Relaxed structures: UPd2Ge2

In UPd2Ge2, every Pd atom was replaced by Fe or Co. Each began in the structure of UPd2Ge2, and the atoms and the lattice relaxed within its symmetry.

UFe2Ge2 (started in I4/mmm), spin-polarized, unstable to distortion according to a learned potential, relaxed in r2SCAN (VASP) (doubtful):
{"group": "P4/mmm", "cell": {"a": 4.036, "c": 10.354}, "sites": [["Fe", "4i", 0, 0.5, 0.2499], ["Ge", "2g", 0, 0, 0.3812], ["Ge", "2h", 0.5, 0.5, 0.1187], ["U", "1a", 0, 0, 0], ["U", "1d", 0.5, 0.5, 0.5]]}

UCo2Ge2 (P4/mmm), spin-polarized, relaxed in PBEsol (our DFT code) (doubtful):
{"group": "P4/mmm", "cell": {"a": 3.99, "c": 9.506}, "sites": [["Co", "4i", 0, 0.5, 0.2517], ["Ge", "2g", 0, 0, 0.3715], ["Ge", "2h", 0.5, 0.5, 0.1284], ["U", "1a", 0, 0, 0], ["U", "1d", 0.5, 0.5, 0.5]]}

UCo2Ge2 (P4/mmm), spin-polarized, relaxed in LDA (our DFT code):
{"group": "P4/mmm", "cell": {"a": 3.934, "c": 9.499}, "sites": [["Co", "4i", 0, 0.5, 0.2521], ["Ge", "2g", 0, 0, 0.3725], ["Ge", "2h", 0.5, 0.5, 0.1281], ["U", "1a", 0, 0, 0], ["U", "1d", 0.5, 0.5, 0.5]]}

UCo2Ge2 (started in P4/mmm), spin-polarized, relaxed in r2SCAN (VASP) (doubtful):
{"group": "I4/mmm", "cell": {"a": 4.106, "c": 9.461}, "sites": [["Co", "4d", 0, 0.5, 0.25], ["Ge", "4e", 0, 0, 0.3681], ["U", "2a", 0, 0, 0]]}

UCo2Ge2 (P4/mmm), spin-polarized, relaxed in HSE06 (our DFT code) (doubtful):
{"group": "P4/mmm", "cell": {"a": 4.182, "c": 9.626}, "sites": [["Co", "4i", 0, 0.5, 0.2495], ["Ge", "2g", 0, 0, 0.3696], ["Ge", "2h", 0.5, 0.5, 0.1305], ["U", "1a", 0, 0, 0], ["U", "1d", 0.5, 0.5, 0.5]]}
